Mg3InSc4Ni2 (Amm2)

This crystal was built from Mg2Sc2Co (I4/mmm) by replacing Co by Ni, then replacing 25% of the Mg by In in an ordered pattern.

Method
r2SCAN: meta-GGA DFT, gave the structure
HSE12s: hybrid DFT, relaxed for itself
PBEsol: plane-wave DFT, relaxed for itself
MACE-MPA-0: machine-learned potential, relaxed for itself

Computing times, on virtual CPUs of a shared AMD EPYC server
Method | k-points | One run
r2SCAN | 6×7×6 | 94 s on 1 CPU
PBEsol | 6×7×6 | 59 s on 1 CPU
r2SCAN+rVV10 | 6×7×6 | 62 s on 1 CPU
HSE12s | 6×7×6 | 77 s on 8 CPUs
MACE-MPA-0 | n/a | under 1 s on 1 CPU
One run is the wall time to compute the 10-atom cell from scratch, at fixed geometry with those k-points, plus any analysis of its bands, orbitals and charges, which differs between methods.

The properties listed below are for a state with no moment on Ni. HSE12s tends to make a metal's bands too wide and its moments too large, so a GGA is often nearer to measurement. HSE12s is a refit of the screened hybrid HSE06, with more exact exchange of half the range. The density of states is a broadened average over interpolated bands, and can be 20% or more from the value at the Fermi level itself.

Structure
The crystal is orthorhombic, Amm2 (No. 38), with a = 4.528 Å, b = 4.540 Å, c = 19.289 Å. Its sites are In 2b (1/2, 0, 0.6938); Mg 2a (0, 0, 0.1943), 2a (0, 0, 0.8006), 2b (1/2, 0, 0.3020); Sc 2b (1/2, 0, 0.9231), 2a (0, 0, 0.4239), 2a (0, 0, 0.5806), 2b (1/2, 0, 0.0794); Ni 2a (0, 0, 0.0085), 2b (1/2, 0, 0.4938).

Stability
At 0 K, r2SCAN finds no imaginary vibration at the zone centre, though PBEsol finds almost no stiffness against one strain.

Properties
Method | Formation energy (eV/atom) | Volume per atom (Å³) | Bulk modulus (GPa) | Density of states within 0.4 eV of E_F (states/eV per atom)
r2SCAN | −0.324 | 19.83 | n/a | 0.54
HSE12s | n/a | 20.02 | n/a | 0.40
PBEsol | −0.314 | 19.40 | n/a | 0.64
MACE-MPA-0 | −0.297 | 20.19 | 57 | n/a

It has no band gap in r2SCAN. It has none in HSE12s either.